Relaxed structures: PbWO4

In PbWO4, a fraction x of the Pb atoms was replaced by Sr. Every composition used one cell of 12 atoms with 2 of these sites, and the atoms and the lattice relaxed.

SrPbW2O8 (I-4), relaxed in LDA (ABINIT):
{"group": "I-4", "cell": {"a": 5.368, "c": 11.609}, "sites": [["O", "8g", 0.1471, 0.7325, 0.3356], ["O", "8g", 0.1526, 0.231, 0.9158], ["Pb", "2d", 0, 0.5, 0.75], ["Sr", "2b", 0, 0, 0.5], ["W", "2a", 0, 0, 0], ["W", "2c", 0, 0.5, 0.25]]}
